Relaxed structures: YSc3C2S2

One point defect at a time was put into YSc3C2S2: S vacancy (next to 6 Sc); Sc vacancy (site 3 of 3); C interstitial. The perfect cell has 32 atoms. Its lattice was held, and the atoms relaxed.

A neutral S vacancy (next to 6 Sc) in YSc3C2S2 (P3m1), 32-atom cell, relaxed in r2SCAN:
{"group": "P3m1", "cell": {"a": 7.033, "c": 12.175}, "sites": [["C", "1b", "1/3", "2/3", 0.4022], ["C", "1b", "1/3", "2/3", 0.8863], ["C", "3d", 0.3328, 0.1664, 0.8861], ["C", "3d", 0.3328, 0.1664, 0.4021], ["S", "1c", "2/3", "1/3", 0.1594], ["S", "3d", 0.0013, 0.5006, 0.6439], ["S", "3d", 0.1667, 0.3334, 0.1593], ["Sc", "1a", 0, 0, 0.3027], ["Sc", "1c", "2/3", "1/3", 0.5008], ["Sc", "1c", "2/3", "1/3", 0.7873], ["Sc", "3d", 0.1696, 0.3391, 0.7901], ["Sc", "3d", 0.1698, 0.3396, 0.4977], ["Sc", "3d", 0.501, 0.002, 0.3005], ["Y", "1a", 0, 0, 0.999], ["Y", "3d", 0.5005, 0.0011, 0.0007]]}

A neutral S vacancy (next to 6 Sc) in YSc3C2S2 (P3m1), 32-atom cell, relaxed in PBEsol:
{"group": "P3m1", "cell": {"a": 6.954, "c": 12.06}, "sites": [["C", "1b", "1/3", "2/3", 0.4023], ["C", "1b", "1/3", "2/3", 0.8857], ["C", "3d", 0.3324, 0.1662, 0.8855], ["C", "3d", 0.3325, 0.1662, 0.4024], ["S", "1c", "2/3", "1/3", 0.1596], ["S", "3d", 0.0016, 0.5008, 0.6438], ["S", "3d", 0.1667, 0.3335, 0.1595], ["Sc", "1a", 0, 0, 0.3021], ["Sc", "1c", "2/3", "1/3", 0.5014], ["Sc", "1c", "2/3", "1/3", 0.7866], ["Sc", "3d", 0.1699, 0.3398, 0.7901], ["Sc", "3d", 0.1701, 0.3403, 0.4976], ["Sc", "3d", 0.501, 0.0021, 0.3001], ["Y", "1a", 0, 0, 0.9999], ["Y", "3d", 0.5006, 0.0011, 0.0013]]}

A neutral Sc vacancy (site 3 of 3) in YSc3C2S2 (P3m1), 32-atom cell, relaxed in r2SCAN:
{"group": "P3m1", "cell": {"a": 7.033, "c": 12.175}, "sites": [["C", "1c", "2/3", "1/3", 0.3992], ["C", "1c", "2/3", "1/3", 0.8848], ["C", "3d", 0.1667, 0.3334, 0.4002], ["C", "3d", 0.1814, 0.3627, 0.8921], ["S", "1a", 0, 0, 0.1554], ["S", "1b", "1/3", "2/3", 0.6426], ["S", "3d", 0.336, 0.168, 0.6413], ["S", "3d", 0.5031, 0.0062, 0.1593], ["Sc", "1a", 0, 0, 0.5087], ["Sc", "1b", "1/3", "2/3", 0.3044], ["Sc", "3d", 0.0023, 0.5011, 0.7832], ["Sc", "3d", 0.3305, 0.1652, 0.3024], ["Sc", "3d", 0.5026, 0.0053, 0.5025], ["Y", "1b", "1/3", "2/3", 0.0146], ["Y", "3d", 0.3326, 0.1663, 0.9944]]}

A neutral Sc vacancy (site 3 of 3) in YSc3C2S2 (P3m1), 32-atom cell, relaxed in PBEsol:
{"group": "P3m1", "cell": {"a": 6.954, "c": 12.06}, "sites": [["C", "1c", "2/3", "1/3", 0.3995], ["C", "1c", "2/3", "1/3", 0.8842], ["C", "3d", 0.1668, 0.3335, 0.4003], ["C", "3d", 0.181, 0.3621, 0.892], ["S", "1a", 0, 0, 0.1561], ["S", "1b", "1/3", "2/3", 0.6426], ["S", "3d", 0.3348, 0.1674, 0.6418], ["S", "3d", 0.5034, 0.0068, 0.1596], ["Sc", "1a", 0, 0, 0.5079], ["Sc", "1b", "1/3", "2/3", 0.3033], ["Sc", "3d", 0.0023, 0.5011, 0.783], ["Sc", "3d", 0.3309, 0.1654, 0.3018], ["Sc", "3d", 0.5024, 0.0047, 0.5029], ["Y", "1b", "1/3", "2/3", 0.0137], ["Y", "3d", 0.332, 0.166, 0.9948]]}

A neutral C interstitial in YSc3C2S2 (P3m1), 32-atom cell, relaxed in r2SCAN:
33
Lattice="7.0328 0 0 -3.5164 6.0906 0 0 0 12.1752" pbc="T T T"
S -1.579 4.972 1.839
S 0.09 1.973 1.878
S 3.606 1.979 1.926
S 1.853 5.026 1.878
Sc -3.204 5.91 3.484
Sc -1.687 3.041 3.632
Sc 1.823 3.008 3.61
Sc 0.04 6.031 3.632
C 5.772 0.728 4.468
C 1.812 0.984 4.848
C 0.054 4.029 4.848
C 3.57 4.03 4.848
C 4.886 1.239 5.23
Sc 0.07 2.029 6.064
Sc 1.795 5.015 6.064
Sc -1.717 5.052 6.082
Sc 3.31 2.149 6.208
S -1.744 3.035 7.827
S -3.5 6.081 7.779
S 0.016 6.083 7.827
S 1.694 3.083 7.869
Sc -1.71 5.048 9.549
Sc 0.024 2.002 9.56
Sc 3.561 2.004 9.561
Sc 1.795 5.069 9.56
C 1.813 0.985 10.764
C 5.332 0.982 10.762
C 0.051 4.031 10.771
C 3.57 4.028 10.764
Y -1.696 2.998 12.119
Y 1.815 3.012 12.13
Y -3.454 6.054 12.119
Y 0.072 6.06 12.119

A neutral C interstitial in YSc3C2S2 (P3m1), 32-atom cell, relaxed in PBEsol:
33
Lattice="6.9538 0 0 -3.4769 6.0222 0 0 0 12.0603" pbc="T T T"
S -1.547 4.908 1.817
S 0.086 1.949 1.868
S 3.563 1.958 1.91
S 1.832 4.973 1.868
Sc -3.155 5.836 3.44
Sc -1.666 2.998 3.592
Sc 1.799 2.976 3.574
Sc 0.047 5.966 3.592
C 5.712 0.717 4.417
C 1.791 0.973 4.803
C 0.053 3.984 4.803
C 3.53 3.984 4.803
C 4.828 1.227 5.191
Sc 0.062 2.003 6.015
Sc -1.694 4.993 6.029
Sc 1.773 4.967 6.015
Sc 3.262 2.131 6.162
S -1.725 2.998 7.747
S -3.459 6.012 7.705
S 0.018 6.017 7.747
S 1.663 3.055 7.801
Sc 0.023 1.977 9.466
Sc 3.518 1.983 9.463
Sc -1.692 4.992 9.453
Sc 1.776 5.014 9.466
C 1.791 0.975 10.656
C 5.273 0.97 10.655
C 0.049 3.987 10.664
C 3.528 3.984 10.656
Y -1.678 2.962 12.008
Y 1.794 2.979 12.023
Y -3.413 5.985 12.013
Y 0.073 5.994 12.008
